Relaxed structures: MnPd

Biaxial strain was applied to MnPd in the (001) plane. Positive strain is tensile. The atoms and the rest of the lattice relaxed, so that the only stress is the imposed one.

MnPd (Pm-3m), +0.5% biaxial strain in the (001) plane, spin-polarized, relaxed in PBEsol (VASP):
{"group": "P4/mmm", "cell": {"a": 3.065, "c": 2.987}, "sites": [["Mn", "1d", 0.5, 0.5, 0.5], ["Pd", "1a", 0, 0, 0]]}

MnPd (Pm-3m), +1% biaxial strain in the (001) plane, spin-polarized, relaxed in PBEsol (VASP):
{"group": "P4/mmm", "cell": {"a": 3.08, "c": 2.959}, "sites": [["Mn", "1d", 0.5, 0.5, 0.5], ["Pd", "1a", 0, 0, 0]]}

MnPd (Pm-3m), +1.5% biaxial strain in the (001) plane, spin-polarized, relaxed in PBEsol (VASP):
{"group": "P4/mmm", "cell": {"a": 3.096, "c": 2.935}, "sites": [["Mn", "1d", 0.5, 0.5, 0.5], ["Pd", "1a", 0, 0, 0]]}

MnPd (Pm-3m), +1.5% biaxial strain in the (001) plane, other dimensions held, spin-polarized, relaxed in PBEsol (VASP):
{"group": "P4/mmm", "cell": {"a": 3.096, "c": 3.05}, "sites": [["Mn", "1d", 0.5, 0.5, 0.5], ["Pd", "1a", 0, 0, 0]]}
